Relaxed structures: ScTiCu4Al2

Films of ScTiCu4Al2 with (110) faces were cut to different thicknesses. Each has the bulk's composition, and bare surfaces. The in-plane lattice was held at the bulk's, and all atoms relaxed.

ScTiCu4Al2 (I41/amd), relaxed in PBEsol:
{"group": "I4_1/amd", "origin": 2, "cell": {"a": 6.046, "c": 12.052}, "sites": [["Al", "8e", 0, 0.25, 0.1283], ["Cu", "16f", 0.2347, 0, 0], ["Sc", "4b", 0, 0.25, 0.375], ["Ti", "4a", 0, 0.25, 0.875]]}

The (110) surface of ScTiCu4Al2 (I41/amd), 4.3 Å film, relaxed in r2SCAN:
16
Lattice="7.4191 0.005 0 -2.4466 7.0041 0 0 0 15.2685" pbc="T T F"
Sc 0 0 6.287
Cu 2.537 0.867 6.57
Cu 2.436 6.142 6.57
Al 4.929 1.81 6.673
Cu -0.058 2.691 6.703
Ti 2.486 3.505 6.698
Cu 5.03 4.318 6.703
Al 0.043 5.199 6.673
Ti 3.71 0.002 8.57
Cu 6.254 0.816 8.566
Al 1.266 1.697 8.595
Al 3.706 5.312 8.595
Cu -1.281 6.193 8.566
Cu 3.659 2.64 8.699
Cu 1.313 4.369 8.699
Sc -1.223 3.502 8.982

The (110) surface of ScTiCu4Al2 (I41/amd), 4.3 Å film, relaxed in PBEsol:
16
Lattice="7.3888 0.0002 0 -2.4411 6.9739 0 0 0 15.2685" pbc="T T F"
Sc 0 0 6.301
Cu 2.498 0.879 6.563
Cu 2.45 6.095 6.563
Al 4.907 1.8 6.654
Cu -0.049 2.668 6.714
Ti 2.474 3.487 6.745
Cu 4.997 4.306 6.714
Al 0.041 5.174 6.654
Ti 3.694 0 8.523
Cu 6.218 0.82 8.555
Al 1.261 1.687 8.614
Al 3.687 5.287 8.614
Cu -1.27 6.155 8.555
Cu 3.67 2.608 8.705
Cu 1.277 4.366 8.705
Sc -1.221 3.487 8.968

The (110) surface of ScTiCu4Al2 (I41/amd), 6.4 Å film, relaxed in r2SCAN:
24
Lattice="7.4191 0.005 0 -2.4466 7.0041 0 0 0 17.4062" pbc="T T F"
Sc 0 0 6.261
Cu -0.008 2.674 6.535
Cu 4.98 4.335 6.535
Cu 2.469 0.908 6.685
Al 4.839 1.791 6.662
Ti 2.486 3.505 6.7
Al 0.133 5.218 6.662
Cu 2.503 6.101 6.685
Cu 6.243 0.754 8.55
Cu -1.271 6.255 8.55
Ti 3.71 0.002 8.703
Al 1.205 1.78 8.703
Sc -1.223 3.502 8.703
Al 3.768 5.229 8.703
Cu 3.582 2.642 8.856
Cu 1.39 4.367 8.856
Ti 0 0 10.706
Cu 2.445 0.874 10.721
Al 5.025 1.66 10.744
Al -0.052 5.349 10.744
Cu 2.527 6.135 10.721
Cu -0.04 2.628 10.872
Cu 5.012 4.381 10.872
Sc 2.486 3.505 11.146

The (110) surface of ScTiCu4Al2 (I41/amd), 6.4 Å film, relaxed in PBEsol:
24
Lattice="7.3888 0.0002 0 -2.4411 6.9739 0 0 0 17.4062" pbc="T T F"
Sc 0 0 6.259
Cu -0.007 2.652 6.55
Cu 4.954 4.322 6.55
Cu 2.45 0.9 6.696
Al 4.813 1.785 6.668
Ti 2.474 3.487 6.718
Al 0.134 5.189 6.668
Cu 2.497 6.074 6.696
Cu 6.22 0.746 8.536
Cu -1.272 6.228 8.536
Ti 3.694 0 8.703
Al 1.194 1.774 8.703
Sc -1.221 3.487 8.703
Al 3.754 5.2 8.703
Cu 3.564 2.63 8.871
Cu 1.384 4.344 8.871
Ti 0 0 10.688
Cu 2.434 0.877 10.71
Al 5.009 1.646 10.738
Al -0.061 5.328 10.738
Cu 2.514 6.097 10.71
Cu -0.032 2.617 10.856
Cu 4.98 4.357 10.856
Sc 2.474 3.487 11.148

The (110) surface of ScTiCu4Al2 (I41/amd), 8.6 Å film, relaxed in r2SCAN:
32
Lattice="7.4191 0.005 0 -2.4466 7.0041 0 0 0 19.544" pbc="T T F"
Sc 0 0 6.308
Al 4.89 1.755 6.594
Cu 0.031 2.663 6.554
Ti 2.486 3.505 6.604
Cu 4.941 4.346 6.554
Al 0.083 5.254 6.594
Cu 2.497 0.896 6.711
Cu 2.475 6.113 6.711
Cu 6.205 0.798 8.616
Cu -1.232 6.211 8.616
Al 1.222 1.752 8.716
Cu 3.648 2.602 8.66
Sc -1.223 3.502 8.679
Cu 1.325 4.407 8.66
Al 3.751 5.257 8.716
Ti 3.71 0.002 8.789
Ti 0 0 10.755
Al 4.931 1.755 10.828
Al 0.041 5.254 10.828
Cu 2.495 0.796 10.928
Cu -0.062 2.599 10.884
Sc 2.486 3.505 10.865
Cu 5.034 4.41 10.884
Cu 2.477 6.213 10.928
Cu 6.207 0.898 12.833
Cu -1.235 6.111 12.833
Al 1.18 1.753 12.95
Ti -1.223 3.502 12.94
Al 3.792 5.256 12.95
Cu 3.741 2.666 12.99
Cu 1.232 4.343 12.99
Sc 3.71 0.002 13.236

The (110) surface of ScTiCu4Al2 (I41/amd), 8.6 Å film, relaxed in PBEsol:
32
Lattice="7.3888 0.0002 0 -2.4411 6.9739 0 0 0 19.544" pbc="T T F"
Sc 0 0 6.318
Al 4.87 1.747 6.603
Cu 0.035 2.642 6.579
Ti 2.474 3.487 6.621
Cu 4.913 4.332 6.579
Al 0.077 5.227 6.603
Cu 2.481 0.89 6.73
Cu 2.466 6.084 6.73
Cu 6.183 0.79 8.61
Cu -1.236 6.184 8.61
Al 1.216 1.744 8.732
Cu 3.631 2.59 8.664
Sc -1.221 3.487 8.684
Cu 1.316 4.384 8.664
Al 3.732 5.23 8.732
Ti 3.694 0 8.797
Ti 0 0 10.747
Al 4.91 1.745 10.812
Al 0.038 5.23 10.812
Cu 2.489 0.79 10.934
Cu -0.063 2.59 10.88
Sc 2.474 3.487 10.86
Cu 5.011 4.384 10.88
Cu 2.459 6.184 10.934
Cu 6.176 0.89 12.814
Cu -1.228 6.084 12.814
Al 1.176 1.747 12.941
Ti -1.221 3.487 12.923
Al 3.772 5.227 12.941
Cu 3.729 2.642 12.965
Cu 1.218 4.332 12.965
Sc 3.694 0 13.225

The (110) surface of ScTiCu4Al2 (I41/amd), 10.7 Å film, relaxed in r2SCAN:
40
Lattice="7.4191 0.005 0 -2.4466 7.0041 0 0 0 21.6817" pbc="T T F"
Sc 0 0 6.336
Cu 0.006 2.685 6.536
Cu 4.966 4.324 6.536
Al 4.91 1.742 6.607
Ti 2.486 3.505 6.599
Al 0.063 5.267 6.607
Cu 2.501 0.905 6.679
Cu 2.471 6.104 6.679
Ti 3.71 0.002 8.739
Cu 6.201 0.783 8.672
Al 1.202 1.767 8.669
Cu 3.652 2.585 8.66
Sc -1.223 3.502 8.699
Cu 1.321 4.424 8.66
Al 3.77 5.242 8.669
Cu -1.229 6.226 8.672
Ti 0 0 10.841
Cu 2.421 0.845 10.772
Al 4.95 1.757 10.841
Sc 2.486 3.505 10.841
Al 0.022 5.252 10.841
Cu 2.552 6.164 10.772
Cu -0.002 2.564 10.91
Cu 4.975 4.445 10.91
Ti -1.223 3.502 12.943
Sc 3.71 0.002 12.983
Cu 6.282 0.897 13.009
Al 1.27 1.719 13.013
Cu 3.739 2.708 13.022
Cu 1.233 4.301 13.022
Al 3.702 5.29 13.013
Cu -1.31 6.112 13.009
Cu 0.027 2.66 15.003
Cu 4.945 4.349 15.003
Cu 2.532 0.893 15.146
Al 4.95 1.799 15.075
Ti 2.486 3.505 15.083
Al 0.022 5.21 15.075
Cu 2.44 6.116 15.146
Sc 0 0 15.346

The (110) surface of ScTiCu4Al2 (I41/amd), 10.7 Å film, relaxed in PBEsol:
40
Lattice="7.3888 0.0002 0 -2.4411 6.9739 0 0 0 21.6817" pbc="T T F"
Sc 0 0 6.356
Al 4.891 1.733 6.62
Cu 0.007 2.666 6.561
Ti 2.474 3.487 6.622
Cu 4.94 4.308 6.561
Al 0.057 5.241 6.62
Cu 2.486 0.898 6.701
Cu 2.462 6.076 6.701
Ti 3.694 0 8.75
Cu 6.176 0.776 8.679
Al 1.194 1.761 8.684
Cu 3.638 2.571 8.672
Sc -1.221 3.487 8.709
Cu 1.31 4.403 8.672
Al 3.754 5.213 8.684
Cu -1.228 6.198 8.679
Ti 0 0 10.841
Cu 2.413 0.84 10.774
Al 4.929 1.745 10.841
Sc 2.474 3.487 10.841
Al 0.019 5.229 10.841
Cu 2.534 6.134 10.774
Cu -0.004 2.556 10.908
Cu 4.952 4.419 10.908
Ti -1.221 3.487 12.932
Sc 3.694 0 12.973
Cu 6.256 0.889 13.003
Al 1.268 1.708 12.997
Cu 3.723 2.691 13.009
Cu 1.224 4.283 13.009
Al 3.68 5.266 12.997
Cu -1.308 6.086 13.003
Cu 0.027 2.643 14.98
Cu 4.921 4.331 14.98
Cu 2.514 0.888 15.121
Al 4.928 1.786 15.062
Ti 2.474 3.487 15.06
Al 0.02 5.189 15.062
Cu 2.434 6.086 15.121
Sc 0 0 15.326
